Relaxed structures: SrMgS2

In SrMgS2, every Sr atom was replaced by Ca or Ba. Each began in the structure of SrMgS2, and the atoms and the lattice relaxed within its symmetry.

CaMgS2 (R-3m), relaxed in PBE (VASP):
{"group": "R-3m", "cell": {"a": 3.871, "c": 18.936}, "sites": [["Ca", "3b", 0, 0, 0.5], ["Mg", "3a", 0, 0, 0], ["S", "6c", 0, 0, 0.2571]]}

BaMgS2 (R-3m), held on the lattice of SrMgS2, relaxed in PBE (VASP):
{"group": "R-3m", "cell": {"a": 3.995, "c": 19.555}, "sites": [["Ba", "3b", 0, 0, 0.5], ["Mg", "3a", 0, 0, 0], ["S", "6c", 0, 0, 0.2671]]}
